Relaxed structures: GeSc2Te4

The Ge and Sc atoms of GeSc2Te4 were arranged in different patterns on the sites that they share. All patterns used one cell of 14 atoms with 6 of these sites, and the atoms and the lattice relaxed.

GeSc2Te4 (F222), relaxed in PBEsol (VASP):
{"group": "F222", "cell": {"a": 8.236, "b": 8.239, "c": 11.54}, "sites": [["Ge", "4a", 0, 0, 0], ["Sc", "4b", 0, 0, 0.5], ["Sc", "4d", 0.25, 0.25, 0.75], ["Te", "8g", 0, 0, 0.2529], ["Te", "8h", 0.25, 0.25, 0.0018]]}

GeSc2Te4 (Fmmm), relaxed in PBEsol (VASP):
{"group": "Fmmm", "cell": {"a": 8.211, "b": 8.248, "c": 11.419}, "sites": [["Ge", "4a", 0, 0, 0], ["Sc", "8f", 0.25, 0.25, 0.25], ["Te", "8e", 0.25, 0.25, 0], ["Te", "8i", 0, 0, 0.2553]]}
